Orthorhombic Zr6Bi2SbO6 from first principles

This crystal was modelled from Zr2BiO2 (I4/mmm) by replacing 33.3% of the Bi by Sb in an ordered pattern.

Method
Structure relaxed by r2SCAN in the program VASP. Also run on that structure: N12 (VASP). Relaxed separately: PBEsol (GPAW) and the machine-learned potential MACE-MPA-0.

Computing times, on virtual CPUs of a shared AMD EPYC server
Method | k-points | One run
r2SCAN (VASP) | 7×7×7 | not given
PBEsol (GPAW) | 7×7×7 | 16 min on 8 CPUs
N12 (VASP) | 7×7×7 | not given
MACE-MPA-0 | n/a | under 1 s on 1 CPU
One run is the wall time to compute the 15-atom cell from scratch, at fixed geometry with those k-points, plus any analysis of its bands, orbitals and charges, which differs between methods.

N12 is a nonseparable gradient functional of the Minnesota family, fitted to molecules and solids. The density of states is a broadened average over interpolated bands, and can be 20% or more from the value at the Fermi level itself.

Structure
Orthorhombic, Fmmm (No. 69), with a = 5.302 Å, b = 11.477 Å, c = 15.904 Å
O 16j (1/4, 1/4, 0.0831), 8f (1/4, 1/4, 1/4)
Zr 16m (0, 0.1519, 0.1659), 8h (0, 0.3495, 0)
Sb 4a (0, 0, 0)
Bi 8i (0, 0, 1/3)

Stability
At 0 K, MACE-MPA-0 finds no imaginary vibration in a supercell of 60 atoms.

Properties
Property | Method and value
Formation energy (eV/atom) | r2SCAN gives −2.450, PBEsol gives −2.310, MACE-MPA-0 gives −2.208
Volume per atom (Å³) | r2SCAN gives 16.13, PBEsol gives 15.68, MACE-MPA-0 gives 16.24
Bulk modulus (GPa) | MACE-MPA-0 gives 102
Density of states within 0.4 eV of E_F (states/eV per atom) | r2SCAN gives 0.29, PBEsol gives 0.32, N12 gives 0.34

It has no band gap in r2SCAN, and the states at the Fermi level are mainly Zr d.